Computed properties of MgIrSb2 (R3m)

MgIrSb2 was derived from MgRuP2 (R3m; itself made from InP by substitution) by replacing Ru by Ir, then replacing P by Sb.

Method
We optimised the atoms and lattice with plane-wave PBE in GPAW, keeping the symmetry. For comparison we relaxed it with the machine-learned potential PET-OMat-S.

Computing times, on virtual CPUs of a shared server
Method | k-points | One run
PBE (GPAW) | 11×11×11 | 3.1 min on 8 CPUs
LAK (VASP) | 11×11×11 | not given
PET-OMat-S | n/a | under 1 s on 1 CPU
One run is the wall time to compute the 4-atom cell from scratch, at fixed geometry with those k-points, plus any analysis of its bands, orbitals and charges, which differs between methods.

A machine-learned potential finds that this structure, once disturbed, distorts and gains at least 270 meV per atom. The density of states is a broadened average over interpolated bands, and can be 20% or more from the value at the Fermi level itself. The Fermi velocity is from interpolated bands, which at times puts it 10 to 20% too low.

Structure
The crystal is trigonal (R3m). Its primitive cell in extended XYZ format, in Å:
4
Lattice="2.1799 3.7757 0 -2.1799 3.7757 0 0 -2.5171 7.1914" pbc="T T T"
Mg 0 2.517 3.518
Sb 0 5.034 4.768
Sb 0 2.517 0.608
Ir 0 0 0.095

Properties
Formation energy (eV/atom): PBE gives 0.164, PET-OMat-S gives 0.168
Volume per atom (Å³): PBE gives 29.60, PET-OMat-S gives 29.74
Density of states at E_F (states/eV per atom): PBE gives 0.59
Mean Fermi velocity (10⁵ m/s): PBE gives 5.2

It has no band gap in PBE, and the states at the Fermi level are mainly Ir d and Sb p. Local-orbital PBE in the program SIESTA disagrees on the formation energy, giving 0.318 eV/atom.

Stability
At 0 K, PET-OMat-S finds it unstable against strain. In PBE it is unstable against its elements.